Relaxed structures: Sb2AsS2

In Sb2AsS2, one Sb atom in 12 (3-fold site) was replaced by Cr, Nb or Ru. All runs used one cell of 30 atoms, in which the atoms and the lattice relaxed.

Sb2AsS2 (C2/m), relaxed in vdW-DF3-opt1 (Quantum ESPRESSO):
{"group": "C2/m", "cell": {"a": 10.755, "b": 3.975, "c": 12.311, "beta": 114.59}, "sites": [["As", "4i", 0.1184, 0, 0.5089], ["S", "4i", 0.0269, 0.5, 0.7329], ["S", "4i", 0.1745, 0.5, 0.0788], ["Sb", "4i", 0.0861, 0, 0.8981], ["Sb", "4i", 0.2246, 0.5, 0.672]]}

Cr substituting for Sb (3-fold site) in Sb2AsS2 (C2/m), 1 in 12, spin-polarized, relaxed in r2SCAN+D3(BJ) (our DFT code):
30
Lattice="5.4008 -5.9126 -0.1744 -5.4008 -5.9126 0.1744 -5.086 0 -10.9617" pbc="T T T"
S -6.557 -5.913 -10.026
Sb -3.695 -7.882 -9.782
S -1.233 -7.632 -9.793
Sb -8.961 -5.913 -9.771
S -1.233 -4.194 -9.793
Sb -3.695 -3.943 -9.782
S -3.408 -9.909 -8.063
S -3.408 -1.916 -8.063
S -3.588 -5.913 -8.019
Cr -1.321 -5.913 -7.911
Sb -6.362 -7.9 -7.205
Sb -6.362 -3.925 -7.205
As -1.279 -7.638 -5.924
As -1.279 -4.188 -5.924
As 1.693 -5.913 -5.569
As -3.665 -7.874 -5.404
As -6.685 -5.913 -5.411
As -3.665 -3.951 -5.404
Sb 1.343 -7.889 -3.804
Sb 1.343 -3.936 -3.804
Sb -4.144 -5.913 -3.649
S -1.668 -9.861 -2.814
S -1.624 -5.913 -2.848
S -1.668 -1.965 -2.814
Sb -1.44 -7.834 -1.117
Sb 3.886 -5.913 -1.077
Sb -1.44 -3.991 -1.117
S 1.474 -5.913 -0.877
S -3.824 -7.949 -0.728
S -3.824 -3.876 -0.728

Cr substituting for Sb (3-fold site) in Sb2AsS2 (C2/m), 1 in 12, spin-polarized, relaxed in rVV10 (our DFT code):
30
Lattice="5.4881 -6.0435 -0.1741 -5.4881 -6.0435 0.1741 -5.1741 0 -11.1302" pbc="T T T"
S -6.651 -6.044 -10.159
Sb -3.741 -8.064 -9.934
S -1.233 -7.786 -9.912
Sb -9.102 -6.044 -9.889
S -1.233 -4.301 -9.912
Sb -3.741 -4.023 -9.934
S -3.488 -10.124 -8.165
S -3.488 -1.963 -8.165
S -3.644 -6.044 -8.128
Cr -1.371 -6.044 -8.039
Sb -6.463 -8.073 -7.326
Sb -6.463 -4.014 -7.326
As -1.285 -7.781 -6.032
As -1.285 -4.306 -6.032
As 1.693 -6.044 -5.67
As -3.735 -8.04 -5.486
As -6.794 -6.044 -5.485
As -3.735 -4.047 -5.486
Sb 1.346 -8.062 -3.856
Sb 1.346 -4.025 -3.856
Sb -4.2 -6.044 -3.675
S -1.677 -10.081 -2.877
S -1.628 -6.044 -2.897
S -1.677 -2.007 -2.877
Sb -1.478 -8.017 -1.132
Sb 3.936 -6.044 -1.149
Sb -1.478 -4.07 -1.132
S 1.48 -6.044 -0.916
S -3.911 -8.129 -0.753
S -3.911 -3.958 -0.753

Cr substituting for Sb (3-fold site) in Sb2AsS2 (C2/m), 1 in 12, spin-polarized, relaxed in HSE06+D3(BJ) (our DFT code):
30
Lattice="5.2263 -5.855 -0.1437 -5.2263 -5.855 0.1437 -4.9727 0 -10.6159" pbc="T T T"
S -6.364 -5.855 -9.689
S -1.21 -7.58 -9.497
Sb -8.757 -5.855 -9.504
S -1.21 -4.13 -9.497
Sb -3.665 -7.8 -9.446
Sb -3.665 -3.91 -9.446
S -3.38 -9.801 -7.771
S -3.38 -1.909 -7.771
S -3.49 -5.855 -7.708
Cr -1.214 -5.855 -7.636
Sb -6.154 -7.825 -7.013
Sb -6.154 -3.885 -7.013
As -1.239 -7.582 -5.676
As -1.239 -4.128 -5.676
As 1.543 -5.855 -5.403
As -3.616 -7.792 -5.222
As -6.5 -5.855 -5.25
As -3.616 -3.918 -5.222
Sb 1.198 -7.803 -3.636
Sb 1.198 -3.907 -3.636
Sb -4.076 -5.855 -3.465
S -1.604 -9.764 -2.783
S -1.558 -5.855 -2.8
S -1.604 -1.946 -2.783
Sb -1.321 -7.774 -1.11
Sb 3.816 -5.855 -1.088
Sb -1.321 -3.936 -1.11
S 1.414 -5.855 -0.891
S -3.709 -7.864 -0.75
S -3.709 -3.846 -0.75

Nb substituting for Sb (3-fold site) in Sb2AsS2 (C2/m), 1 in 12, relaxed in r2SCAN+D3(BJ) (our DFT code):
30
Lattice="5.2529 -5.9911 -0.2197 -5.2529 -5.9911 0.2197 -4.8472 0 -10.8365" pbc="T T T"
S -6.18 -5.991 -9.973
Sb -3.441 -7.833 -9.714
S -1.003 -7.83 -9.682
S -1.003 -4.152 -9.682
Sb -3.441 -4.149 -9.714
Sb -8.886 -5.991 -9.558
S -3.469 -10.208 -7.957
S -3.469 -1.774 -7.957
S -2.966 -5.991 -7.881
Nb -0.413 -5.991 -7.747
Sb -6.193 -7.842 -7.082
Sb -6.193 -4.14 -7.082
As -1.119 -7.906 -5.884
As -1.119 -4.077 -5.884
As 1.463 -5.991 -5.509
As -3.54 -7.943 -5.368
As -3.54 -4.039 -5.368
As -6.603 -5.991 -5.231
Sb 1.114 -8.068 -3.831
Sb 1.114 -3.915 -3.831
Sb -3.953 -5.991 -3.567
S -1.647 -10.083 -2.867
S -1.647 -1.899 -2.867
S -1.539 -5.991 -2.761
Sb 3.878 -5.991 -1.453
S 1.478 -9.777 -0.912
Sb -1.416 -7.913 -0.942
Sb -1.416 -4.069 -0.942
S 1.478 -2.205 -0.912
S 1.468 -5.991 -0.835

Nb substituting for Sb (3-fold site) in Sb2AsS2 (C2/m), 1 in 12, relaxed in rVV10 (our DFT code):
30
Lattice="5.3949 -6.0625 -0.2426 -5.3949 -6.0625 0.2426 -4.938 0 -11.0006" pbc="T T T"
S -6.312 -6.063 -10.09
Sb -3.503 -7.946 -9.829
S -0.992 -7.885 -9.812
Sb -8.943 -6.063 -9.786
Sb -3.503 -4.179 -9.829
S -0.992 -4.24 -9.812
S -3.57 -10.352 -8.074
S -3.57 -1.773 -8.074
S -2.999 -6.063 -7.969
Nb -0.395 -6.063 -7.905
Sb -6.29 -7.951 -7.162
Sb -6.29 -4.174 -7.162
As -1.113 -7.955 -5.965
As -1.113 -4.17 -5.965
As 1.51 -6.063 -5.628
As -3.651 -8.038 -5.46
As -3.651 -4.087 -5.46
As -6.749 -6.063 -5.273
Sb 1.13 -8.161 -3.893
Sb 1.13 -3.964 -3.893
Sb -4.088 -6.063 -3.598
S -1.676 -10.195 -2.898
S -1.676 -1.93 -2.898
S -1.567 -6.063 -2.833
Sb 3.949 -6.063 -1.421
S 1.529 -9.921 -0.953
Sb -1.444 -8.047 -1.021
Sb -1.444 -4.078 -1.021
S 1.529 -2.204 -0.953
S 1.473 -6.063 -0.855

Nb substituting for Sb (3-fold site) in Sb2AsS2 (C2/m), 1 in 12, relaxed in vdW-DF3-opt1 (Quantum ESPRESSO):
30
Lattice="5.2947 -5.9515 -0.2258 -5.2947 -5.9515 0.2258 -4.8653 0 -10.6459" pbc="T T T"
S -6.166 -5.951 -9.731
Sb -3.519 -7.808 -9.504
S -1.002 -7.724 -9.532
Sb -8.793 -5.951 -9.495
S -1.002 -4.179 -9.532
Sb -3.519 -4.094 -9.504
S -3.545 -10.143 -7.772
S -3.545 -1.76 -7.772
S -2.943 -5.951 -7.682
Nb -0.366 -5.951 -7.672
Sb -6.152 -7.825 -6.954
Sb -6.152 -4.078 -6.954
As -1.103 -7.793 -5.748
As -1.103 -4.11 -5.748
As 1.465 -5.951 -5.445
As -3.617 -7.895 -5.299
As -3.617 -4.008 -5.299
As -6.621 -5.951 -5.101
Sb 1.104 -8.011 -3.716
Sb 1.104 -3.892 -3.716
Sb -4.065 -5.951 -3.448
S -1.628 -9.997 -2.835
S -1.544 -5.951 -2.794
S -1.628 -1.906 -2.835
Sb 3.901 -5.951 -1.286
Sb -1.375 -7.91 -1.012
Sb -1.375 -3.993 -1.012
S 1.498 -9.751 -0.941
S 1.422 -5.951 -0.859
S 1.498 -2.152 -0.941

Nb substituting for Sb (3-fold site) in Sb2AsS2 (C2/m), 1 in 12, relaxed in HSE06+D3(BJ) (our DFT code):
30
Lattice="5.1196 -5.9156 -0.1852 -5.1196 -5.9156 0.1852 -4.7814 0 -10.5008" pbc="T T T"
S -6.05 -5.916 -9.651
Sb -3.469 -7.741 -9.384
S -1.033 -7.721 -9.397
Sb -3.469 -4.09 -9.384
S -1.033 -4.111 -9.397
Sb -8.682 -5.916 -9.332
S -3.435 -10.07 -7.693
S -3.435 -1.761 -7.693
S -2.972 -5.916 -7.587
Nb -0.427 -5.916 -7.472
Sb -6.027 -7.758 -6.902
Sb -6.027 -4.073 -6.902
As -1.125 -7.806 -5.661
As -1.125 -4.026 -5.661
As 1.38 -5.916 -5.295
As -3.521 -7.849 -5.191
As -3.521 -3.982 -5.191
As -6.443 -5.916 -5.086
Sb 1.036 -7.966 -3.629
Sb 1.036 -3.865 -3.629
Sb -3.93 -5.916 -3.404
S -1.582 -9.944 -2.806
S -1.582 -1.888 -2.806
S -1.497 -5.916 -2.742
Sb 3.821 -5.916 -1.331
Sb -1.324 -7.839 -0.981
Sb -1.324 -3.993 -0.981
S 1.436 -9.672 -0.927
S 1.436 -2.159 -0.927
S 1.41 -5.916 -0.841

Ru substituting for Sb (3-fold site) in Sb2AsS2 (C2/m), 1 in 12, spin-polarized, relaxed in r2SCAN+D3(BJ) (our DFT code):
30
Lattice="5.3386 -5.8624 -0.2065 -5.3386 -5.8624 0.2065 -4.9623 0 -11.1732" pbc="T T T"
S -6.348 -9.719 -10.231
S -6.436 -5.862 -10.237
S -6.348 -2.006 -10.231
Sb -8.883 -5.862 -10.051
Sb -3.382 -7.743 -9.964
Sb -3.382 -3.982 -9.964
S -3.346 -9.749 -8.293
S -3.346 -1.976 -8.293
S -2.803 -5.862 -8.166
Sb -6.297 -7.843 -7.322
Sb -6.297 -3.882 -7.322
Ru -0.728 -5.862 -7.13
As -1.314 -7.688 -5.762
As -1.314 -4.037 -5.762
As 1.454 -5.862 -5.74
As -6.781 -5.862 -5.57
As -3.744 -7.769 -5.452
As -3.744 -3.955 -5.452
Sb 1.199 -7.841 -3.9
Sb 1.199 -3.884 -3.9
Sb -4.065 -5.862 -3.605
S -1.71 -9.782 -2.975
S -1.71 -1.943 -2.975
S -1.691 -5.862 -2.902
Sb 3.831 -5.862 -1.437
Sb -1.435 -7.83 -1.025
S 1.467 -5.862 -1.03
Sb -1.435 -3.895 -1.025
S -3.862 -7.842 -0.735
S -3.862 -3.883 -0.735

Ru substituting for Sb (3-fold site) in Sb2AsS2 (C2/m), 1 in 12, spin-polarized, relaxed in rVV10 (our DFT code):
30
Lattice="5.4285 -5.9985 -0.2014 -5.4285 -5.9985 0.2014 -5.0637 0 -11.3567" pbc="T T T"
S -6.45 -9.953 -10.4
S -6.535 -5.999 -10.39
S -6.45 -2.044 -10.4
Sb -9.03 -5.999 -10.169
Sb -3.444 -7.927 -10.129
Sb -3.444 -4.07 -10.129
S -3.434 -9.969 -8.414
S -3.434 -2.028 -8.414
S -2.88 -5.999 -8.278
Sb -6.41 -8.027 -7.473
Sb -6.41 -3.97 -7.473
Ru -0.782 -5.999 -7.248
As -1.34 -7.862 -5.852
As -1.34 -4.135 -5.852
As 1.459 -5.999 -5.833
As -6.887 -5.999 -5.676
As -3.835 -7.949 -5.541
As -3.835 -4.048 -5.541
Sb 1.226 -8.021 -3.942
Sb 1.226 -3.976 -3.942
Sb -4.145 -5.999 -3.649
S -1.714 -10.009 -3.042
S -1.706 -5.999 -2.966
S -1.714 -1.988 -3.042
Sb 3.883 -5.999 -1.447
Sb -1.477 -8.014 -1.065
S 1.464 -5.999 -1.06
Sb -1.477 -3.983 -1.065
S -3.95 -8.026 -0.758
S -3.95 -3.971 -0.758
